Relaxed structures: PbTiO3

Biaxial strain was applied to PbTiO3 in the (001) plane. Positive strain is tensile. The atoms and the rest of the lattice relaxed, so that the only stress is the imposed one.

PbTiO3 (P4mm), -2% biaxial strain in the (001) plane, relaxed in PBEsol (Quantum ESPRESSO) (doubtful):
{"group": "P4mm", "cell": {"a": 3.785, "c": 4.553}, "sites": [["O", "1b", 0.5, 0.5, 0.9798], ["O", "2c", 0, 0.5, 0.4879], ["Pb", "1a", 0, 0, 0.1396], ["Ti", "1b", 0.5, 0.5, 0.5951]]}

PbTiO3 (P4mm), -2% biaxial strain in the (001) plane, relaxed in r2SCAN (VASP):
{"group": "P4mm", "cell": {"a": 3.783, "c": 4.6}, "sites": [["O", "1b", 0.5, 0.5, 0.9787], ["O", "2c", 0, 0.5, 0.486], ["Pb", "1a", 0, 0, 0.1432], ["Ti", "1b", 0.5, 0.5, 0.5963]]}

PbTiO3 (P4mm), -1% biaxial strain in the (001) plane, relaxed in PBEsol (Quantum ESPRESSO) (doubtful):
{"group": "P4mm", "cell": {"a": 3.823, "c": 4.407}, "sites": [["O", "1b", 0.5, 0.5, 0.9876], ["O", "2c", 0, 0.5, 0.4904], ["Pb", "1a", 0, 0, 0.1323], ["Ti", "1b", 0.5, 0.5, 0.5895]]}

PbTiO3 (P4mm), -1% biaxial strain in the (001) plane, relaxed in r2SCAN (VASP):
{"group": "P4mm", "cell": {"a": 3.822, "c": 4.471}, "sites": [["O", "1b", 0.5, 0.5, 0.9851], ["O", "2c", 0, 0.5, 0.488], ["Pb", "1a", 0, 0, 0.1377], ["Ti", "1b", 0.5, 0.5, 0.5914]]}

PbTiO3 (P4mm), +1% biaxial strain in the (001) plane, relaxed in r2SCAN (VASP):
{"group": "P4mm", "cell": {"a": 3.899, "c": 4.191}, "sites": [["O", "1b", 0.5, 0.5, 0.0013], ["O", "2c", 0, 0.5, 0.4947], ["Pb", "1a", 0, 0, 0.1221], ["Ti", "1b", 0.5, 0.5, 0.5773]]}

PbTiO3 (P4mm), +2% biaxial strain in the (001) plane, relaxed in PBEsol (Quantum ESPRESSO) (doubtful):
{"group": "P4mm", "cell": {"a": 3.939, "c": 4.054}, "sites": [["O", "1b", 0.5, 0.5, 0.0088], ["O", "2c", 0, 0.5, 0.5], ["Pb", "1a", 0, 0, 0.1116], ["Ti", "1b", 0.5, 0.5, 0.5698]]}

PbTiO3 (P4mm), +2% biaxial strain in the (001) plane, relaxed in r2SCAN (VASP):
{"group": "P4mm", "cell": {"a": 3.937, "c": 4.101}, "sites": [["O", "1b", 0.5, 0.5, 0.0064], ["O", "2c", 0, 0.5, 0.4973], ["Pb", "1a", 0, 0, 0.1178], ["Ti", "1b", 0.5, 0.5, 0.5715]]}

PbTiO3 (P4mm), +2% biaxial strain in the (001) plane, other dimensions held, relaxed in r2SCAN (VASP):
{"group": "P4mm", "cell": {"a": 3.937, "c": 4.331}, "sites": [["O", "1b", 0.5, 0.5, 0.9878], ["O", "2c", 0, 0.5, 0.4899], ["Pb", "1a", 0, 0, 0.14], ["Ti", "1b", 0.5, 0.5, 0.5825]]}
